Relaxed structures: Y6AsSe5

In Y6AsSe5, one Se atom in 15 (site 2 of 3) was replaced by N or Cl. All runs used one cell of 36 atoms, in which the atoms and the lattice relaxed.

Y6AsSe5 (C2/m), relaxed in PBEsol:
{"group": "C2/m", "cell": {"a": 6.982, "b": 12.099, "c": 6.991, "beta": 109.54}, "sites": [["As", "2a", 0, 0, 0], ["Se", "2d", 0, 0.5, 0.5], ["Se", "4g", 0, 0.3332, 0], ["Se", "4h", 0, 0.1688, 0.5], ["Y", "4i", 0.245, 0, 0.7552], ["Y", "8j", 0.245, 0.1632, 0.2442]]}

Y6AsSe5 (C2/m), relaxed in HSE06:
{"group": "C2/m", "cell": {"a": 7.037, "b": 12.214, "c": 7.066, "beta": 109.56}, "sites": [["As", "2a", 0, 0, 0], ["Se", "2d", 0, 0.5, 0.5], ["Se", "4g", 0, 0.3331, 0], ["Se", "4h", 0, 0.1692, 0.5], ["Y", "4i", 0.2437, 0, 0.7588], ["Y", "8j", 0.2432, 0.1621, 0.2416]]}

Y6AsSe5 (C2/m), relaxed in HSEsol:
{"group": "C2/m", "cell": {"a": 6.97, "b": 12.103, "c": 7.001, "beta": 109.58}, "sites": [["As", "2a", 0, 0, 0], ["Se", "2d", 0, 0.5, 0.5], ["Se", "4g", 0, 0.3331, 0], ["Se", "4h", 0, 0.1688, 0.5], ["Y", "4i", 0.2448, 0, 0.7573], ["Y", "8j", 0.2444, 0.1628, 0.243]]}

N substituting for Se (site 2 of 3) in Y6AsSe5 (C2/m), 1 in 15, relaxed in r2SCAN:
36
Lattice="-1.1709 -6.0762 -6.6564 -1.1709 6.0762 -6.6564 9.3519 0 -6.6612" pbc="T T T"
Y 6.944 -0.041 -14.957
Y 7.048 -4.084 -14.95
Y 3.518 1.922 -14.925
Y 7.063 4.093 -14.906
Y 3.216 -2.002 -14.763
Y 0.131 -0.268 -14.728
Se 4.675 -4.053 -13.308
N 1.166 -2.023 -13.314
As 4.654 -0.015 -13.313
Y -0.884 -2.002 -11.866
Y 2.201 -0.268 -11.9
Y 5.792 -1.983 -11.728
Y -1.186 1.922 -11.703
Y 5.807 1.993 -11.684
Y 5.911 6.036 -11.677
Se 7.013 -4.023 -9.989
Se 3.507 -2.041 -9.978
Se 7.013 -0.019 -9.989
Se 3.443 2.004 -10.036
Se -0.005 4.035 -9.994
Se 7.013 4.006 -9.989
Se 0.059 -4.072 -9.936
Se 0.029 0.053 -9.942
Y 1.163 -1.959 -8.308
Y 4.611 0.066 -8.274
Y 1.342 2.274 -8.07
Se 2.337 -4.031 -6.658
Se 5.827 -2.026 -6.687
As 2.337 0.011 -6.658
Se -1.173 2.024 -6.664
As -1.151 6.061 -6.659
Se -1.153 -2.026 -6.629
Y 3.331 2.274 -5.246
Y 3.51 -1.959 -5.008
Y 0.062 0.066 -5.042
Se 4.644 0.053 -3.374

N substituting for Se (site 2 of 3) in Y6AsSe5 (C2/m), 1 in 15, relaxed in PBEsol:
36
Lattice="-1.1563 -6.0036 -6.5657 -1.1563 6.0036 -6.5657 9.2371 0 -6.5709" pbc="T T T"
Y 6.958 -4.031 -14.753
Y 6.874 -0.032 -14.762
Y 3.476 1.919 -14.735
Y 6.961 4.036 -14.716
Y 3.184 -1.982 -14.592
Y 0.127 -0.259 -14.541
Se 4.611 -3.997 -13.133
N 1.152 -2 -13.133
As 4.596 -0.018 -13.137
Y -0.88 -1.982 -11.675
Y 2.177 -0.259 -11.725
Y 5.737 -1.968 -11.555
Y -1.172 1.919 -11.531
Y 5.739 1.973 -11.518
Y 5.823 5.972 -11.51
Se 6.927 -3.979 -9.853
Se 6.927 -0.015 -9.853
Se 3.392 1.962 -9.905
Se -0.006 3.989 -9.853
Se 6.927 3.964 -9.853
Se 0.068 -4.041 -9.795
Se 3.466 -2.015 -9.848
Se 0.043 0.066 -9.801
Y 1.151 -1.947 -8.198
Y 4.57 0.053 -8.176
Y 1.317 2.245 -7.973
Se 2.308 -3.995 -6.567
Se 5.756 -2.001 -6.591
As 2.308 0.016 -6.567
Se -1.151 2.006 -6.568
As -1.135 5.986 -6.563
Se -1.139 -2.001 -6.544
Y 3.3 2.245 -5.162
Y 0.047 0.053 -4.959
Y 3.466 -1.947 -4.937
Se 4.574 0.066 -3.334

N substituting for Se (site 2 of 3) in Y6AsSe5 (C2/m), 1 in 15, relaxed in HSE06:
36
Lattice="-1.1669 -6.0557 -6.6327 -1.1669 6.0557 -6.6327 9.3203 0 -6.6376" pbc="T T T"
Y 7.021 -4.067 -14.894
Y 6.923 -0.042 -14.902
Y 3.508 1.915 -14.871
Y 7.036 4.077 -14.849
Y 3.204 -1.996 -14.713
Y 0.132 -0.27 -14.675
Se 4.657 -4.037 -13.259
N 1.162 -2.015 -13.267
As 4.637 -0.016 -13.264
Y 2.192 -0.27 -11.858
Y -0.881 -1.996 -11.821
Y 5.775 -1.979 -11.69
Y -1.184 1.915 -11.663
Y 5.79 1.988 -11.645
Y 5.888 6.014 -11.637
Se 6.989 -4.008 -9.953
Se 6.989 -0.021 -9.953
Se 3.43 1.995 -10.002
Se -0.007 4.021 -9.96
Se 6.989 3.992 -9.953
Se 0.061 -4.061 -9.899
Se 3.498 -2.035 -9.942
Se 0.032 0.056 -9.906
Y 1.156 -1.952 -8.28
Y 4.601 0.069 -8.243
Y 1.339 2.27 -8.04
Se 5.804 -2.02 -6.664
Se 2.329 -4.018 -6.634
Se -1.146 -2.02 -6.605
As 2.329 0.011 -6.634
Se -1.166 2.019 -6.642
As -1.146 6.04 -6.637
Y 3.319 2.27 -5.228
Y 3.502 -1.952 -4.988
Y 0.057 0.069 -5.025
Se 4.626 0.056 -3.362

N substituting for Se (site 2 of 3) in Y6AsSe5 (C2/m), 1 in 15, relaxed in HSEsol:
36
Lattice="-1.1553 -6.0017 -6.5682 -1.1553 6.0017 -6.5682 9.2359 0 -6.5745" pbc="T T T"
Y 6.957 -4.03 -14.755
Y 6.87 -0.035 -14.762
Y 3.476 1.909 -14.734
Y 6.967 4.036 -14.713
Y 3.18 -1.981 -14.583
Y 0.13 -0.261 -14.541
Se 4.614 -3.998 -13.135
N 1.153 -1.998 -13.138
As 4.597 -0.017 -13.14
Y -0.874 -1.98 -11.693
Y 2.176 -0.261 -11.736
Y 5.731 -1.965 -11.57
Y -1.17 1.909 -11.543
Y 5.74 1.971 -11.528
Y 5.828 5.967 -11.521
Se 6.926 -3.973 -9.858
Se 6.926 -0.02 -9.858
Se 3.396 1.969 -9.909
Se -0.006 3.985 -9.861
Se 6.926 3.96 -9.858
Se 0.066 -4.033 -9.8
Se 3.468 -2.016 -9.848
Se 0.038 0.061 -9.806
Y 1.149 -1.942 -8.201
Y 4.566 0.061 -8.171
Y 1.321 2.245 -7.97
Se 2.308 -3.987 -6.57
Se 5.753 -2.002 -6.597
As 2.308 0.011 -6.57
Se -1.152 2.004 -6.574
As -1.135 5.985 -6.569
Se -1.136 -2.002 -6.544
Y 3.296 2.245 -5.17
Y 0.05 0.061 -4.97
Y 3.468 -1.942 -4.939
Se 4.579 0.061 -3.334

Cl substituting for Se (site 2 of 3) in Y6AsSe5 (C2/m), 1 in 15, relaxed in r2SCAN:
36
Lattice="-1.177 -6.1237 -6.6662 -1.177 6.1237 -6.6662 9.4187 0 -6.6742" pbc="T T T"
Y 3.65 -1.987 -15.01
Y 7.016 0.009 -14.96
Y 3.551 1.982 -14.961
Se 8.242 -2.041 -13.331
As -2.34 -0.004 -13.333
As 4.695 -0.004 -13.337
Se 1.178 2.022 -13.335
Y 5.84 -1.978 -11.71
Y -1.195 1.982 -11.709
Y 5.847 1.982 -11.716
Y 2.466 0.096 -11.616
Se -0.012 -4.008 -10.035
Se 7.064 -4.045 -10.006
Se 3.521 -2.081 -10.02
Se -0.012 -0.04 -10.034
Se 7.064 0.001 -10.006
Se 3.544 2.116 -9.969
Se 0.011 4.043 -9.984
Se 7.064 4.056 -10.006
Se 3.545 6.084 -9.97
Y 1.158 1.882 -8.372
Y 1.219 -1.988 -8.299
Y 8.288 -1.978 -8.302
Y 4.631 0.004 -8.307
Y 8.281 1.982 -8.296
Se 5.887 -2.041 -6.681
As 2.355 0.009 -6.669
Se -1.165 2.05 -6.665
Se 5.875 2.05 -6.672
Cl 2.355 4.076 -6.669
Y 7.113 0.009 -5.052
Y 3.491 -1.988 -5.038
Y 0.079 0.004 -5.031
Y 3.552 1.882 -4.966
Y -0.117 4.137 -4.993
Y 2.244 0.096 -1.722

Cl substituting for Se (site 2 of 3) in Y6AsSe5 (C2/m), 1 in 15, relaxed in PBEsol:
36
Lattice="-1.1574 -6.044 -6.5873 -1.1574 6.044 -6.5873 9.2978 0 -6.6015" pbc="T T T"
Y 3.586 -1.975 -14.844
Y 6.947 0.008 -14.801
Y 3.503 1.969 -14.803
As -2.3 -0.005 -13.174
As 4.64 -0.005 -13.185
Se 1.17 2.003 -13.179
Y 5.778 -1.969 -11.567
Y -1.163 1.969 -11.556
Y 5.787 1.97 -11.572
Y 2.412 0.077 -11.487
Se -0.002 -3.973 -9.907
Se 6.977 -4 -9.893
Se 3.484 -2.042 -9.899
Se -0.004 -0.032 -9.906
Se 6.977 -0.001 -9.893
Se 3.499 2.071 -9.865
Se 0.014 4.002 -9.872
Se 6.977 4.008 -9.893
Se 3.502 6.012 -9.865
Y 1.145 1.893 -8.273
Y 1.196 -1.975 -8.214
Y 8.175 -1.969 -8.219
Y 4.596 0.006 -8.223
Y 8.166 1.97 -8.214
Se -1.156 -2.016 -6.578
Se 5.812 -2.016 -6.606
As 2.328 0.01 -6.592
Se -1.147 2.023 -6.584
Se 5.803 2.023 -6.6
Cl 2.328 4.021 -6.592
Y 3.459 -1.975 -4.97
Y 0.06 0.006 -4.962
Y 7.006 0.008 -4.984
Y 3.51 1.893 -4.911
Y -0.089 4.069 -4.928
Y 2.243 0.077 -1.698

Cl substituting for Se (site 2 of 3) in Y6AsSe5 (C2/m), 1 in 15, relaxed in HSE06:
36
Lattice="-1.1703 -6.1069 -6.6449 -1.1703 6.1069 -6.6449 9.3848 0 -6.6564" pbc="T T T"
Y 3.651 -1.983 -14.97
Y 6.998 0.01 -14.915
Y 3.539 1.978 -14.918
Se 4.684 -4.06 -13.297
Se 8.214 -2.037 -13.292
As -2.326 -0.004 -13.292
As 4.681 -0.004 -13.296
Se 1.178 2.014 -13.294
Y 5.822 -1.97 -11.668
Y -1.184 1.978 -11.669
Y 5.828 1.977 -11.677
Y 2.466 0.107 -11.568
Se -0.012 -3.99 -10.01
Se 7.04 -4.035 -9.977
Se 3.51 -2.076 -9.993
Se -0.012 -0.047 -10.008
Se 7.04 0.004 -9.977
Se 7.04 4.047 -9.977
Se 3.538 2.116 -9.932
Se 0.016 4.031 -9.95
Se 3.538 6.06 -9.934
Y 1.151 1.865 -8.356
Y 1.218 -1.985 -8.278
Y 8.259 -1.97 -8.286
Y 4.616 0.003 -8.284
Y 8.253 1.977 -8.277
Se 5.867 -2.037 -6.662
As 2.348 0.008 -6.649
Se -1.158 2.047 -6.645
Cl 2.348 4.064 -6.649
Y 3.478 -1.985 -5.019
Y 0.08 0.003 -5.013
Y 7.083 0.01 -5.039
Y -0.125 4.124 -4.973
Y 3.545 1.865 -4.941
Y 2.23 0.107 -1.729

Cl substituting for Se (site 2 of 3) in Y6AsSe5 (C2/m), 1 in 15, relaxed in HSEsol:
36
Lattice="-1.1577 -6.0434 -6.5876 -1.1577 6.0434 -6.5876 9.2968 0 -6.6012" pbc="T T T"
Y 3.597 -1.969 -14.844
Y 6.942 0.009 -14.795
Y 3.504 1.963 -14.799
Se 4.643 -4.018 -13.187
As -2.3 -0.006 -13.174
As 4.639 -0.006 -13.185
Se 1.169 2.001 -13.18
Y 5.773 -1.961 -11.568
Y -1.165 1.963 -11.561
Y 5.78 1.963 -11.575
Y 2.423 0.089 -11.482
Se -0.005 -3.963 -9.913
Se 6.975 -3.996 -9.893
Se 3.481 -2.047 -9.902
Se -0.007 -0.038 -9.912
Se 6.975 0.001 -9.893
Se 3.502 2.08 -9.858
Se 0.015 3.996 -9.87
Se 6.975 4.005 -9.893
Se 3.504 6.006 -9.86
Y 1.144 1.873 -8.278
Y 1.201 -1.97 -8.213
Y 8.178 -1.961 -8.218
Y 4.585 0.006 -8.219
Y 8.171 1.963 -8.21
Se -1.157 -2.016 -6.578
Se 5.811 -2.016 -6.607
As 2.327 0.009 -6.592
Se -1.147 2.025 -6.585
Cl 2.327 4.02 -6.592
Y 3.454 -1.97 -4.971
Y 0.069 0.006 -4.966
Y 7.009 0.009 -4.99
Y 3.51 1.873 -4.907
Y -0.1 4.074 -4.928
Y 2.231 0.089 -1.702
